Cubic SrPbCrReO6 from first principles

SrPbCrReO6 was derived from Sr2MnReO6 (Fm-3m) by replacing Mn by Cr, then replacing 50% of the Sr by Pb in an ordered pattern.

Method
VASP relaxed the cell in PBEsol, with PBE PAW potentials (O, Cr_pv, Sr_sv, Re, Pb_d), a 520 eV cutoff, Gaussian smearing of 0.1 eV. A copy was also relaxed with the machine-learned potential MACE-MPA-0.

Computing times, on virtual CPUs of a shared Intel Xeon server
Method | k-points | One run
PBEsol (VASP) | 8×8×8 | 3.5 min on 2 CPUs
r2SCAN (VASP) | 8×8×8 | 9 min on 2 CPUs
MACE-MPA-0 | n/a | under 1 s on 1 CPU
One run is the wall time to compute the 10-atom cell from scratch, at fixed geometry with those k-points, plus any analysis of its bands, orbitals and charges, which differs between methods.

A machine-learned potential finds that this structure, once disturbed, distorts and gains at least 8 meV per atom. PBEsol often misses the gap of magnetic compounds like this one. The spins were started parallel, and another order may lie lower. The k-mesh alone can make changes of about 3% in the density of states, so its trend here is hardly resolved.

Structure
data_SrPbCrReO6
_symmetry_space_group_name_H-M 'F-43m'
_symmetry_Int_Tables_number 216
_cell_length_a 7.795
_cell_length_b 7.795
_cell_length_c 7.795
_cell_angle_alpha 90
_cell_angle_beta 90
_cell_angle_gamma 90
loop_
_atom_site_label
_atom_site_fract_x
_atom_site_fract_y
_atom_site_fract_z
O1 0 0 0.2512
Cr1 0 0 0.5
Pb1 0.25 0.25 0.75
Sr1 0.25 0.25 0.25
Re1 0 0 0

Stability
At 0 K, MACE-MPA-0 finds it unstable, with imaginary vibration at the zone centre (down to 124i cm⁻¹).

Properties
Volume per atom (Å³): MACE-MPA-0 gives 12.71